Relaxed structures: NaBr

Biaxial strain was applied to NaBr in the (001) plane. Positive strain is tensile. The atoms and the rest of the lattice relaxed, so that the only stress is the imposed one.

NaBr (Fm-3m), +1.5% biaxial strain in the (001) plane, relaxed in PBEsol (Quantum ESPRESSO):
{"group": "I4/mmm", "cell": {"a": 4.259, "c": 5.898}, "sites": [["Br", "2b", 0, 0, 0.5], ["Na", "2a", 0, 0, 0]]}

NaBr (Fm-3m), +3% biaxial strain in the (001) plane, relaxed in PBEsol (Quantum ESPRESSO):
{"group": "I4/mmm", "cell": {"a": 4.322, "c": 5.863}, "sites": [["Br", "2b", 0, 0, 0.5], ["Na", "2a", 0, 0, 0]]}

NaBr (Fm-3m), +4.5% biaxial strain in the (001) plane, relaxed in PBEsol (Quantum ESPRESSO):
{"group": "I4/mmm", "cell": {"a": 4.385, "c": 5.832}, "sites": [["Br", "2b", 0, 0, 0.5], ["Na", "2a", 0, 0, 0]]}

NaBr (Fm-3m), +4.5% biaxial strain in the (001) plane, other dimensions held, relaxed in PBEsol (Quantum ESPRESSO):
{"group": "I4/mmm", "cell": {"a": 4.385, "c": 5.935}, "sites": [["Br", "2b", 0, 0, 0.5], ["Na", "2a", 0, 0, 0]]}
